Relaxed structures: K2In2SiGe3O12

In K2In2SiGe3O12, every K atom was replaced by Na or Rb. Each began in the structure of K2In2SiGe3O12, and the atoms and the lattice relaxed within its symmetry.

Na2In2SiGe3O12 (P1), relaxed in PBEsol:
20
Lattice="5.0734 -4.5594 -0.0818 5.1167 4.6056 -0.0869 -1.5478 -0.009 5.3317" pbc="T T T"
O 8.778 0.287 -0.127
O 6 0.77 0.666
O 6.281 -2.257 0.884
In 4.696 -0.927 1.247
Ge 7.689 0.876 1.151
Si 1.736 0.825 1.326
Na 4.664 2.808 1.269
O 3.087 -2.17 1.758
O 3.308 0.757 1.812
O 8.021 -0.206 2.546
O 0.758 0.182 2.506
O 5.227 -0.717 3.325
O 5.488 2.246 3.442
Ge 6.917 -0.798 3.809
Na 3.945 -2.776 3.949
In 3.908 0.949 3.895
Ge 0.967 -0.807 3.98
O 2.329 2.199 4.43
O 2.652 -0.78 4.491
O -0.028 -0.089 5.27

Rb2In2SiGe3O12 (P1), relaxed in PBEsol:
20
Lattice="5.1548 -4.7922 0.0327 5.2087 4.8516 0.0619 -1.4349 0.008 5.4358" pbc="T T T"
O 1.598 -0.026 0.264
O 6.136 0.641 0.709
Ge 7.835 0.921 1.108
O 6.371 -2.476 1.439
In 4.814 -0.993 1.403
Rb 4.893 3.019 1.404
O 3.14 -2.33 1.463
Si 1.813 0.84 1.682
O 3.414 0.695 2.059
O 8.148 -0.084 2.574
O 0.918 0.111 2.881
O 5.411 -0.553 3.418
Ge 7.113 -0.791 3.834
Rb 4.17 -2.958 4.089
In 4.058 1.046 4.102
O 5.665 2.461 4.119
O 2.446 2.409 4.264
Ge 1.098 -0.827 4.41
O 2.81 -0.652 4.794
O 7.436 0.22 5.286

Rb2In2SiGe3O12 (P1), held on the lattice of K2In2SiGe3O12, relaxed in r2SCAN:
20
Lattice="5.0997 -4.731 0.0174 5.145 4.7809 0.0289 -1.4432 -0.0006 5.3844" pbc="T T T"
O 1.565 -0.04 0.224
O 6.08 0.611 0.685
Ge 7.752 0.889 1.1
O 6.31 -2.428 1.371
In 4.746 -0.98 1.367
Rb 4.835 2.947 1.359
O 3.08 -2.29 1.473
Si 1.777 0.828 1.622
O 3.359 0.679 2.004
O 8.062 -0.113 2.546
O 0.88 0.12 2.813
O 5.348 -0.544 3.37
Ge 7.024 -0.792 3.797
Rb 4.112 -2.903 4.034
In 3.99 1.017 4.04
O 5.588 2.403 4.017
O 2.367 2.342 4.219
Ge 1.054 -0.815 4.32
O 2.743 -0.652 4.716
O 7.344 0.214 5.23

Rb2In2SiGe3O12 (P1), held on the lattice of K2In2SiGe3O12, relaxed in PBEsol:
20
Lattice="5.1173 -4.7222 0.0101 5.161 4.7702 0.0211 -1.4559 -0.0006 5.3869" pbc="T T T"
O 1.556 -0.047 0.223
O 6.084 0.623 0.679
Ge 7.772 0.896 1.077
O 6.336 -2.411 1.358
In 4.761 -0.981 1.361
Rb 4.842 2.948 1.354
O 3.075 -2.265 1.477
Si 1.781 0.828 1.626
O 3.375 0.684 1.997
O 8.096 -0.118 2.527
O 0.869 0.122 2.816
O 5.348 -0.555 3.367
Ge 7.04 -0.794 3.777
Rb 4.123 -2.907 4.027
In 3.995 1.019 4.034
O 5.621 2.371 3.999
O 2.361 2.326 4.228
Ge 1.056 -0.824 4.328
O 2.759 -0.663 4.71
O 7.375 0.221 5.216
